Crystal record: Hg5S2Te3 (I-4m2)

This crystal was built from Zn5S2Te3 (I-4m2; itself made from ZnTe by substitution) by replacing Zn by Hg.

Structure relaxed by r2SCAN in our DFT code. Relaxed separately: PBEsol (our DFT code).

Computing times, on virtual CPUs of a shared AMD EPYC server
Method | k-points | One run
r2SCAN (our DFT code) | 5×5×5 | 91 s on 1 CPU
PBEsol (our DFT code) | 5×5×5 | 57 s on 1 CPU
LAK (VASP) | 5×5×5 | not given
HSE06 (our DFT code) | 3×3×3 | 77 s on 2 CPUs
HISS (our DFT code) | 3×3×3 | 86 s on 2 CPUs
One run is the wall time to compute the 10-atom cell from scratch, at fixed geometry with those k-points, plus any analysis of its bands, orbitals and charges, which differs between methods.

The formation energy's elemental references include the S8 molecule. For the thermal conductivity, force constants were fitted to randomly displaced supercells, with k-meshes of their own, for the phonons' Boltzmann equation with three-phonon, four-phonon and isotope scattering. The crystal is perfect, ordered and at its 0 K volume, and conduction and scattering by electrons are left out. With PBEsol, half of about 90 measured crystals came within a fifth and nine in ten within a factor of 1.7, not counting the softest and most anharmonic, for which no value is given. Heat that tunnels between modes is added, by Wigner's formula. Where a gap was too narrow for Born charges, long-range dipole forces are left out, which in tests changed a value by up to about 10%. Where vibrations are sensitive to thermal motion, as here, PBEsol has typically come out a sixth too low. A random alloy can conduct several times less than an ordered one, and tens of times less if its masses differ widely.

Method | Formation energy (eV/atom) | Volume per atom (Å³) | Mean lattice thermal conductivity at 300 K (W/(m K)) | Bulk modulus (GPa)
r2SCAN | −0.185 | 31.46 | n/a | n/a
PBEsol | −0.142 | 30.59 | 0.51 | 48

It has no band gap in r2SCAN.

At 0 K, r2SCAN finds no imaginary vibration at the zone centre, though the machine-learned potential PET-OMAD-S finds a vibration that is very soft or unstable.

The crystal is tetragonal (I-4m2). Its primitive cell in POSCAR format:
Hg5S2Te3
1.0
0 -4.5076 0
-4.5076 0 0
2.2538 -2.2538 -15.4828
S Hg Te
2 5 3
Direct
0.958 0.542 0.084
0.542 0.958 0.916
0.5 0.5 0
0.9148 0.0852 0.1704
0.3052 0.6948 0.3896
0.6948 0.3052 0.6104
0.0852 0.9148 0.8296
0.3601 0.1399 0.2798
0.75 0.75 0.5
0.1399 0.3601 0.7202